Crystal record: Sr4Mg3CoF16 (Cm)

The starting structure is that of Ba3SrMg4F16 (Cm), with the Mg on one of its sites replaced by Co, and Ba replaced by Sr.

VASP relaxed the atoms and the lattice in PBE+U, with PBE PAW potentials (F, Mg, Co, Sr_sv), a 520 eV cutoff, Gaussian smearing of 0.05 eV, U = 3.32 eV on Co d and 6×6×6 k-points along the computed cell's own vectors. r2SCAN was run once at that geometry, with no U, from the same starting spins. The spins are collinear and spin–orbit coupling is left out, so no moment has an orbital part. An atom's moment is the part within a sphere round it, so the atoms' moments needn't add up to the cell's. In a test, such moments on V to Ni lay typically 0.2 to 0.4 μB from measured ordered moments.

Computing times, on virtual CPUs of a shared server
Method | k-points | Work | Runs | Total CPU time
PBE+U (VASP) | 6×6×6 | 1 cell of 24 atoms, relaxed | 2 | 6.8 h
r2SCAN (VASP) | 6×6×6 | 1 cell of 24 atoms, fixed geometry | 1 | 9.1 h
A total includes any relaxation, mostly from another method's geometry, and further runs for band edges, spin states, other properties or references, whose cells and meshes can differ.

The PBE+U formation energy is against the pure elements, each relaxed by the same method but with no U on Co. It includes the fitted corrections of Wang et al. (2021) that the Materials Project uses: −0.462 eV for each F and −1.638 eV for each Co. In a test on known compounds, such values lay typically 0.05 eV per atom from measured enthalpies, and over 0.18 in one case of ten. It doesn't show whether the crystal is stable against other compounds.

Net spin moment of the 24-atom cell: PBE+U gives 3.00 μB, r2SCAN gives 3.00 μB
Formation energy: PBE+U gives −3.840 eV/atom
Volume: PBE+U gives 14.03 Å³ per atom

In PBE+U the state given has parallel spins, and a gap at the computed k-points. Its spins started with sizes of 4 μB on Co. The crystal was relaxed from a start with parallel spins. No other order was tried, so the true one is left open. The relaxation kept the symmetry of the atoms and their starting spins. Any distortions of under 0.02 Å were then averaged out.

The crystal is monoclinic, Cm (No. 8), with a = 18.642 Å, b = 3.993 Å, c = 11.431 Å, β = 127.7°. These and the sites are of the conventional cell, and the computed one has 24 atoms.

Element | Site | Position | Spin moment in PBE+U (μB) | Spin moment in r2SCAN (μB)
F | 2a | 0.1610, 0, 0.7075 | 0.00 | 0.00
F | 2a | 0.1608, 0, 0.2129 | 0.03 | 0.03
F | 2a | 0.8421, 0, 0.1438 | 0.00 | 0.00
F | 2a | 0.8414, 0, 0.6420 | 0.00 | 0.00
F | 2a | 0.0349, 0, 0.7663 | 0.02 | 0.03
F | 2a | 0.0340, 0, 0.2733 | 0.00 | 0.00
F | 2a | 0.9643, 0, 0.9553 | 0.03 | 0.03
F | 2a | 0.9662, 0, 0.4552 | 0.00 | 0.00
F | 2a | 0.5853, 0, 0.9760 | 0.05 | 0.10
F | 2a | 0.5853, 0, 0.4799 | 0.00 | 0.00
F | 2a | 0.4143, 0, 0.0599 | 0.00 | 0.00
F | 2a | 0.4136, 0, 0.5572 | 0.00 | 0.00
F | 2a | 0.2037, 0, 0.0098 | 0.03 | 0.03
F | 2a | 0.2010, 0, 0.5119 | 0.00 | 0.00
F | 2a | 0.7985, 0, 0.8618 | 0.00 | 0.00
F | 2a | 0.7984, 0, 0.3599 | 0.00 | 0.00
Mg | 2a | 0.0830, 0, 0.4890 | 0.00 | 0.00
Mg | 2a | 0.9164, 0, 0.0745 | 0.00 | 0.00
Mg | 2a | 0.9153, 0, 0.5712 | 0.00 | 0.00
Co | 2a | 0.0843, 0, 0.9879 | 2.80 | 2.75
Sr | 2a | 0.6588, 0, 0.3432 | 0.00 | 0.00
Sr | 2a | 0.3407, 0, 0.2744 | 0.00 | 0.00
Sr | 2a | 0.3392, 0, 0.7747 | 0.00 | 0.00
Sr | 2a | 0.6574, 0, 0.8377 | 0.00 | 0.00